TaNb2Mo3 (Pmma)

The starting structure is that of NbMo (Cmmm), with 1/3 of the Nb replaced by Ta in one ordered arrangement.

Structure relaxed by r2SCAN in our DFT code. Also run on that structure: the hybrid HSE06 (our DFT code) and the hybrid HSE12s+SOC (our DFT code). Relaxed separately: PBEsol (our DFT code).

Computing times, on virtual CPUs of a shared AMD EPYC server
Method | k-points | One run
r2SCAN (our DFT code) | 8×8×4 | 1.9 min on 1 CPU
r2SCAN (VASP) | 8×8×4 | not given
PBEsol (our DFT code) | 8×8×4 | 61 s on 1 CPU
r2SCAN+SOC (our DFT code) | 8×8×4 | 2.1 min on 6 CPUs
HSE06 (our DFT code) | 8×8×4 | 2.7 min on 12 CPUs
HSE12s+SOC (our DFT code) | 8×8×4 | 7.4 min on 16 CPUs
One run is the wall time to compute the 12-atom cell from scratch, at fixed geometry with those k-points, plus any analysis of its bands, orbitals and charges, which differs between methods.

HSE06 tends to make a metal's bands too wide and its moments too large, so a GGA is often nearer to measurement. HSE12s+SOC tends to make a metal's bands too wide and its moments too large, so a GGA is often nearer to measurement. HSE12s is a refit of the screened hybrid HSE06, with more exact exchange of half the range. The density of states is a broadened average over interpolated bands, and can be 20% or more from the value at the Fermi level itself.

{"space_group": "Pmma (No. 51)", "abc_angstrom": [4.625, 4.482, 9.653], "angles": [90, 90, 90], "sites": [["Nb", "2f", 0.25, 0.5, 0.0839], ["Nb", "2f", 0.25, 0.5, 0.75], ["Mo", "2e", 0.25, 0, 0.2496], ["Mo", "2e", 0.75, 0, 0.083], ["Mo", "2e", 0.25, 0, 0.5834], ["Ta", "2f", 0.25, 0.5, 0.4162]]}

At 0 K, PBEsol finds no imaginary vibration at the zone centre.

Property | Method and value
Formation energy (eV/atom) | r2SCAN gives −0.089, PBEsol gives −0.090
Volume per atom (Å³) | r2SCAN gives 16.67, PBEsol gives 16.31
Bulk modulus (GPa) | PBEsol gives 235
Density of states within 0.4 eV of E_F (states/eV per atom) | r2SCAN gives 0.73, HSE06 gives 0.64, PBEsol gives 0.73, HSE12s+SOC gives 0.65
Shear modulus (GPa) | PBEsol gives 82
Debye temperature from elasticity (K) | PBEsol gives 358
Highest phonon at Γ (cm⁻¹) | PBEsol gives 269

It has no band gap in r2SCAN, and the states at the Fermi level are mainly Mo d and Nb d. It has none in HSE06 or HSE12s+SOC either. The machine-learned potential SevenNet-0 disagrees on the shear modulus, giving 34 GPa.